Relaxed structures: CdZnSSe

In CdZnSSe, a fraction x of the Zn atoms was replaced by Mg. Every composition used one cell of 8 atoms with 2 of these sites, and the atoms and the lattice relaxed.

CdZnSSe (Pmm2), relaxed in PBE+U (Quantum ESPRESSO):
{"group": "Pmm2", "cell": {"a": 4.08, "b": 4.126, "c": 5.885}, "sites": [["Cd", "1d", 0.5, 0.5, 0.4867], ["S", "1c", 0.5, 0, 0.2276], ["Se", "1b", 0, 0.5, 0.7746], ["Zn", "1a", 0, 0, 0.011]]}

CdZnSSe (Pmm2), relaxed in PBEsol (CP2K):
{"group": "Pmm2", "cell": {"a": 4.021, "b": 4.075, "c": 5.812}, "sites": [["Cd", "1b", 0, 0.5, 0.4859], ["S", "1a", 0, 0, 0.2266], ["Se", "1d", 0.5, 0.5, 0.7756], ["Zn", "1c", 0.5, 0, 0.0119]]}

Cd2MgZnS2Se2 (Fmm2), relaxed in PBE+U (Quantum ESPRESSO):
{"group": "Fmm2", "cell": {"a": 8.3, "b": 8.364, "c": 11.777}, "sites": [["Cd", "8b", 0.25, 0.25, 0.2564], ["Mg", "4a", 0, 0, 0.993], ["S", "8d", 0.2427, 0, 0.384], ["Se", "8c", 0, 0.2436, 0.6157], ["Zn", "4a", 0, 0, 0.4946]]}

CdMgSSe (Pmm2), relaxed in PBEsol (CP2K):
{"group": "Pmm2", "cell": {"a": 4.195, "b": 4.204, "c": 5.893}, "sites": [["Cd", "1b", 0, 0.5, 0.4876], ["Mg", "1c", 0.5, 0, 0.0123], ["S", "1a", 0, 0, 0.2424], ["Se", "1d", 0.5, 0.5, 0.7577]]}
